Crystal record: RuAl5 (P-3m1)

This crystal was modelled from AgAl5 (P-3m1) by replacing Ag by Ru.

How was it computed?
The geometry is from r2SCAN (our DFT code, 500 eV cutoff) under symmetry constraints. Values from PBEsol (our DFT code) follow a separate relaxation.

Computing times, on virtual CPUs of a shared AMD EPYC server
Method | k-points | One run
r2SCAN (our DFT code) | 15×15×3 | 23 s on 1 CPU
PBEsol (our DFT code) | 15×15×3 | 9.7 s on 1 CPU
r2SCAN+SOC (our DFT code) | 15×15×3 | 38 s on 1 CPU
OFR2 (VASP) | 15×15×3 | not given
HSE06 (our DFT code) | 12×12×3 | 44 s on 2 CPUs
HSE12s (our DFT code) | 12×12×3 | 47 s on 2 CPUs
One run is the wall time to compute the 6-atom cell from scratch, at fixed geometry with those k-points, plus any analysis of its bands, orbitals and charges, which differs between methods.

The plasma energy is the unscreened one, from the bands' slopes on the Fermi surface, which was sampled on a fine grid of its own, and not on the k-mesh. It is not the plasmon's energy, which is shifted by transitions between bands. Among metals that have been measured, Drude fits to optical data mostly come within 10% of such values for simple and noble metals. They are up to about 40% lower for transition metals and their compounds, and lower still for strongly correlated ones. The mean over directions is a root mean square. The resistivity is only the part that phonons cause in a perfect, ordered crystal, by the Boltzmann equation with harmonic phonons and no thermal expansion. In tests, half of 74 compounds measured 1.1 to 2 times r2SCAN's value, or 1.2 to 2.1 times PBEsol's, in part from their defects. A quarter measured more, carbides often several times as much, and a few about a third less than was computed. The mean over directions is the inverse of the mean conductivity, and is near a polycrystal's value.

Where are the atoms?
The crystal is trigonal (P-3m1). Its primitive cell in JSON:
{"lattice_angstrom": [[2.8478, 0.0, 0.0], [-1.4239, 2.4663, 0.0], [0.0, 0.0, 13.1358]], "species": ["Al", "Al", "Al", "Al", "Al", "Ru"], "fractional": [[0.0, 0.0, 0.5], [0.3333, 0.6667, 0.1473], [0.6667, 0.3333, 0.8527], [0.3333, 0.6667, 0.6761], [0.6667, 0.3333, 0.3239], [0.0, 0.0, 0.0]]}

What is known of its stability?
At 0 K, r2SCAN finds no imaginary vibration in a supercell of 300 atoms.

What does the calculation predict?
Property | r2SCAN | PBEsol
Formation energy (eV/atom) | −0.169 | −0.152
Volume per atom (Å³) | 15.38 | 15.45
Resistivity from phonons at 300 K (mean over directions), in μΩ cm | 5.36 | 6.05
Drude plasma energy (mean over directions), in eV | 8.55 | 8.25

It has no band gap in r2SCAN, and the states at the Fermi level are mainly Al p and Ru d. It has none in HSE06 or HSE12s either.